Relaxed structures: RbYS2

In RbYS2, every Y atom was replaced by Sc or Bi. Each began in the structure of RbYS2, and the atoms and the lattice relaxed within its symmetry.

RbBiS2 (R-3m), held on the lattice of RbYS2, relaxed in PBEsol (Quantum ESPRESSO):
{"group": "R-3m", "cell": {"a": 4.018, "c": 22.665}, "sites": [["Bi", "3b", 0, 0, 0.5], ["Rb", "3a", 0, 0, 0], ["S", "6c", 0, 0, 0.2363]]}
